Relaxed structures: SnC

In SnC, one C atom in 24 (site 2 of 3) was replaced by B or N. All runs used one cell of 48 atoms, in which the atoms and the lattice relaxed.

B substituting for C (site 2 of 3) in SnC (P63mc), 1 in 24, spin-polarized, relaxed in r2SCAN:
{"group": "P3m1", "cell": {"a": 7.146, "c": 17.539}, "sites": [["B", "1a", 0, 0, 0.2911], ["C", "1a", 0, 0, 0.9583], ["C", "1b", "1/3", "2/3", 0.1253], ["C", "1b", "1/3", "2/3", 0.6273], ["C", "1c", "2/3", "1/3", 0.4586], ["C", "1c", "2/3", "1/3", 0.7919], ["C", "3d", 0.0006, 0.5003, 0.9576], ["C", "3d", 0.0008, 0.5004, 0.2922], ["C", "3d", 0.1664, 0.3328, 0.7919], ["C", "3d", 0.1681, 0.3362, 0.4601], ["C", "3d", 0.3335, 0.1667, 0.6258], ["C", "3d", 0.335, 0.1675, 0.1237], ["Sn", "1a", 0, 0, 0.1655], ["Sn", "1a", 0, 0, 0.8337], ["Sn", "1b", "1/3", "2/3", 0.5026], ["Sn", "1b", "1/3", "2/3", 0], ["Sn", "1c", "2/3", "1/3", 0.3335], ["Sn", "1c", "2/3", "1/3", 0.6671], ["Sn", "3d", 0.0003, 0.5001, 0.8332], ["Sn", "3d", 0.1664, 0.3328, 0.6673], ["Sn", "3d", 0.1674, 0.3347, 0.3349], ["Sn", "3d", 0.3332, 0.1666, 0.5005], ["Sn", "3d", 0.3344, 0.1672, 0.9994], ["Sn", "3d", 0.5002, 0.0004, 0.1669]]}

B substituting for C (site 2 of 3) in SnC (P63mc), 1 in 24, spin-polarized, relaxed in PBEsol:
{"group": "P3m1", "cell": {"a": 7.124, "c": 17.483}, "sites": [["B", "1a", 0, 0, 0.2912], ["C", "1a", 0, 0, 0.9583], ["C", "1b", "1/3", "2/3", 0.1254], ["C", "1b", "1/3", "2/3", 0.6273], ["C", "1c", "2/3", "1/3", 0.4585], ["C", "1c", "2/3", "1/3", 0.7919], ["C", "3d", 0.0006, 0.5003, 0.9576], ["C", "3d", 0.0009, 0.5005, 0.2922], ["C", "3d", 0.1664, 0.3328, 0.7919], ["C", "3d", 0.1681, 0.3362, 0.4601], ["C", "3d", 0.3335, 0.1667, 0.6257], ["C", "3d", 0.335, 0.1675, 0.1238], ["Sn", "1a", 0, 0, 0.1655], ["Sn", "1a", 0, 0, 0.8337], ["Sn", "1b", "1/3", "2/3", 0], ["Sn", "1b", "1/3", "2/3", 0.5026], ["Sn", "1c", "2/3", "1/3", 0.3334], ["Sn", "1c", "2/3", "1/3", 0.667], ["Sn", "3d", 0.0003, 0.5002, 0.8331], ["Sn", "3d", 0.1664, 0.3328, 0.6673], ["Sn", "3d", 0.1673, 0.3346, 0.3349], ["Sn", "3d", 0.3332, 0.1666, 0.5004], ["Sn", "3d", 0.3345, 0.1672, 0.9995], ["Sn", "3d", 0.5002, 0.0005, 0.167]]}

N substituting for C (site 2 of 3) in SnC (P63mc), 1 in 24, spin-polarized, relaxed in r2SCAN:
{"group": "P3m1", "cell": {"a": 7.142, "c": 17.501}, "sites": [["C", "1a", 0, 0, 0.9587], ["C", "1b", "1/3", "2/3", 0.1256], ["C", "1b", "1/3", "2/3", 0.6255], ["C", "1c", "2/3", "1/3", 0.4585], ["C", "1c", "2/3", "1/3", 0.7921], ["C", "3d", 0.0001, 0.5001, 0.9587], ["C", "3d", 0.1663, 0.3327, 0.4583], ["C", "3d", 0.1667, 0.3334, 0.7921], ["C", "3d", 0.3332, 0.1666, 0.1259], ["C", "3d", 0.3332, 0.1666, 0.6255], ["C", "3d", 0.5003, 0.0006, 0.2917], ["N", "1a", 0, 0, 0.2917], ["Sn", "1a", 0, 0, 0.1661], ["Sn", "1a", 0, 0, 0.8335], ["Sn", "1b", "1/3", "2/3", 0.0002], ["Sn", "1b", "1/3", "2/3", 0.5001], ["Sn", "1c", "2/3", "1/3", 0.3339], ["Sn", "1c", "2/3", "1/3", 0.6671], ["Sn", "3d", 0, 0.5, 0.8335], ["Sn", "3d", 0.0003, 0.5001, 0.1668], ["Sn", "3d", 0.1667, 0.3334, 0.6671], ["Sn", "3d", 0.1684, 0.3367, 0.334], ["Sn", "3d", 0.3334, 0.1667, 0], ["Sn", "3d", 0.3334, 0.1667, 0.5005]]}

N substituting for C (site 2 of 3) in SnC (P63mc), 1 in 24, spin-polarized, relaxed in PBEsol:
{"group": "P3m1", "cell": {"a": 7.12, "c": 17.448}, "sites": [["C", "1a", 0, 0, 0.9586], ["C", "1b", "1/3", "2/3", 0.1256], ["C", "1b", "1/3", "2/3", 0.6255], ["C", "1c", "2/3", "1/3", 0.4585], ["C", "1c", "2/3", "1/3", 0.7921], ["C", "3d", 0.0001, 0.5001, 0.9587], ["C", "3d", 0.1663, 0.3326, 0.4584], ["C", "3d", 0.1667, 0.3334, 0.7921], ["C", "3d", 0.3332, 0.1666, 0.1258], ["C", "3d", 0.3332, 0.1666, 0.6255], ["C", "3d", 0.5003, 0.0006, 0.2917], ["N", "1a", 0, 0, 0.2918], ["Sn", "1a", 0, 0, 0.166], ["Sn", "1a", 0, 0, 0.8335], ["Sn", "1b", "1/3", "2/3", 0.0002], ["Sn", "1b", "1/3", "2/3", 0.5001], ["Sn", "1c", "2/3", "1/3", 0.3338], ["Sn", "1c", "2/3", "1/3", 0.6672], ["Sn", "3d", 0.0001, 0.5, 0.8335], ["Sn", "3d", 0.0002, 0.5001, 0.1668], ["Sn", "3d", 0.1667, 0.3334, 0.6671], ["Sn", "3d", 0.1686, 0.3372, 0.334], ["Sn", "3d", 0.3334, 0.1667, 0], ["Sn", "3d", 0.3334, 0.1667, 0.5005]]}
